Magnetic moments of CsKNiF4 (P4/mmm)

The starting structure is that of K2CuF4 (I4/mcm), with Cu replaced by Ni, and the K on one of its sites replaced by Cs.

Method
VASP relaxed the atoms and the lattice in PBE+U, with PBE PAW potentials (F, K_sv, Ni_pv, Cs_sv), a 520 eV cutoff, Gaussian smearing of 0.05 eV, U = 6.2 eV on Ni d and 4×4×4 k-points along the computed cell's own vectors. r2SCAN was run once at that geometry, with no U, from the same starting spins. The spins are collinear and spin–orbit coupling is left out, so no moment has an orbital part. An atom's moment is the part within a sphere round it, so the atoms' moments needn't add up to the cell's. In a test, such moments on V to Ni lay typically 0.2 to 0.4 μB from measured ordered moments. In a test, a search of spin orders like the one below ended with antiparallel spins for three in four known antiferromagnets, and with parallel ones for seven in eight ferromagnets.

Computing times, on virtual CPUs of a shared Intel Xeon server
Method | k-points | Work | Runs | Total CPU time
PBE+U (VASP) | 4×4×4 | 1 cell of 28 atoms, relaxed | 6 | 7.2 h
r2SCAN (VASP) | 4×4×4 | 1 cell of 28 atoms, fixed geometry | 1 | 3.6 h
A total includes any relaxation, mostly from another method's geometry, and further runs for band edges, spin states, other properties or references, whose cells and meshes can differ.

The PBE+U formation energy is against the pure elements, each relaxed by the same method but with no U on Ni. It includes the fitted corrections of Wang et al. (2021) that the Materials Project uses: −0.462 eV for each F and −2.541 eV for each Ni. In a test on known compounds, such values lay typically 0.05 eV per atom from measured enthalpies, and over 0.18 in one case of ten. It doesn't show whether the crystal is stable against other compounds.

Structure
The crystal is tetragonal (P4/mmm). Its 28-atom cell in extended XYZ format, in Å:
28
Lattice="0 -5.8963 0 -5.8963 0 0 2.9481 -2.9481 -14.2806" pbc="T T T"
F -2.948 -2.948 -9.128
F -1.474 -4.422 -7.14
F 0 -2.948 -12.23
F -1.474 -1.474 -7.14
F -1.474 -1.474 0
F 0 -5.896 -5.152
F -2.948 -5.896 -12.23
F -2.948 -5.896 -2.051
F -2.948 -2.948 -5.152
F 1.474 -4.422 -7.14
F -4.422 -4.422 0
F 0 -2.948 -2.051
F -4.422 -1.474 0
F 0 -5.896 -9.128
F -1.474 -4.422 0
F 1.474 -1.474 -7.14
K 0 -2.948 -5.21
K -2.948 -5.896 -9.071
K 0 -2.948 -9.071
K -2.948 -5.896 -5.21
Ni 0 -2.948 0
Ni -2.948 0 0
Ni 0 -5.896 -7.14
Ni -2.948 -2.948 -7.14
Cs -2.948 -2.948 -2.197
Cs 0 -5.896 -12.083
Cs 0 -5.896 -2.197
Cs -2.948 -2.948 -12.083

Spin moments in μB, in the same order of atoms:
PBE+U: −0.02 0.00 −0.02 0.00 0.00 0.02 0.02 −0.02 −0.02 0.00 0.00 0.02 0.00 0.02 0.00 0.00 0.00 0.00 0.00 0.00 1.83 −1.83 1.83 −1.83 0.00 0.00 0.00 0.00
r2SCAN: −0.04 0.00 −0.03 0.00 0.00 0.04 0.03 −0.03 −0.04 0.00 0.00 0.03 0.00 0.04 0.00 0.00 0.00 0.00 0.00 0.00 1.74 −1.74 1.73 −1.73 0.00 0.00 0.00 0.00

Results
Property | Method and value
Net spin moment of the 28-atom cell | PBE+U gives 0.00 μB, r2SCAN gives 0.00 μB
Formation energy | PBE+U gives −2.721 eV/atom
Volume | PBE+U gives 17.73 Å³ per atom

In PBE+U the state given has antiparallel spins that cancel, and a gap at the computed k-points. Its spins started with sizes of 3 μB on Ni. The crystal was first relaxed from a start with parallel spins, and two other patterns of signs were then tried at that geometry. The lower lay 27 meV per atom of Ni below the first state, so it was relaxed in its turn and is the one given. The first had parallel spins, with a net moment of 8.00 μB for this cell. An order that wasn't tried may lie lower. The relaxation kept the symmetry of the atoms and their starting spins. Any distortions of under 0.02 Å were then averaged out. The crystal started in the space group I4/mcm and ended in P4/mmm. That change may belong to this one state at 0 K, and need not be seen in a sample.